Monoclinic Sc7InO12 from first principles

Sc7InO12 was modelled from Sc2O3 (Pnma) by replacing 12.5% of the Sc by In in an ordered pattern.

Method
Our DFT code relaxed the cell in r2SCAN, with our DFT code's soft PAW datasets, plane waves to 500 eV, Gaussian smearing of 0.02 eV. That geometry also served for G0W0@r2SCAN (VASP).

Computing times, on virtual CPUs of a shared AMD EPYC server
Method | k-points | One run
r2SCAN (our DFT code) | 4×8×2 | 96 s on 1 CPU
r2SCAN+D3(BJ)-ATM (our DFT code) | 4×8×2 | 59 s on 1 CPU
HSE06 (our DFT code) | 3×6×2 | 93 s on 2 CPUs
DSH+SOC (our DFT code) | 2×4×1 | 4.9 min on 2 CPUs
G0W0@r2SCAN (VASP) | 3×5×1 | not given
evGW0@r2SCAN (VASP) | 2×4×1 | not given
One run is the wall time to compute the 20-atom cell from scratch, at fixed geometry with those k-points, plus any analysis of its bands, orbitals and charges, which differs between methods. One run of DSH+SOC (our DFT code) leaves out the run for its permittivity. Semilocal runs correct the energies, forces and stresses of HSE06 (our DFT code) for a coarse k-mesh, and a single run's time leaves them out.

The G0W0@r2SCAN gap is rough, as its basis and k-mesh aren't fully converged.

Structure
The crystal is monoclinic (Pm). Its primitive cell in extended XYZ format, in Å:
20
Lattice="5.6072 0 -0.0067 0 3.0612 0 -0.0143 0 12.2805" pbc="T T T"
O 2.892 0.765 11.123
O 2.642 2.296 1.341
O 5.444 2.296 4.811
O 0.149 0.765 7.297
O 3.563 0.765 3.415
O 2.012 2.296 8.865
O 4.853 2.296 9.624
O 0.744 0.765 2.711
O 4.843 0.765 0.807
O 0.737 2.296 11.534
O 3.512 2.296 6.863
O 2.045 0.765 5.294
In 3.844 0.765 8.484
Sc 1.795 2.296 3.682
Sc 4.594 2.296 2.428
Sc 1.065 0.765 9.945
Sc 4.261 0.765 5.472
Sc 1.339 2.296 6.686
Sc 4.135 2.296 11.713
Sc 1.461 0.765 0.644

Properties
Band gap (eV): r2SCAN gives 3.18, G0W0@r2SCAN gives 4.52
Formation energy (eV/atom): r2SCAN gives −3.453
Volume per atom (Å³): r2SCAN gives 10.54
Harmonic-mean electron mass (m_e): r2SCAN gives 1.278

In r2SCAN the gap is direct; the valence edge is mainly O p; the conduction edge is mainly Sc d. The self-consistent evGW0@r2SCAN in the program VASP gives a band gap of 4.82 eV. VdW-DF2 in the program VASP disagrees on the harmonic-mean electron mass, giving 1.685 m_e.

Stability
At 0 K, r2SCAN finds it unstable, with imaginary vibration at the zone centre (down to 35i cm⁻¹).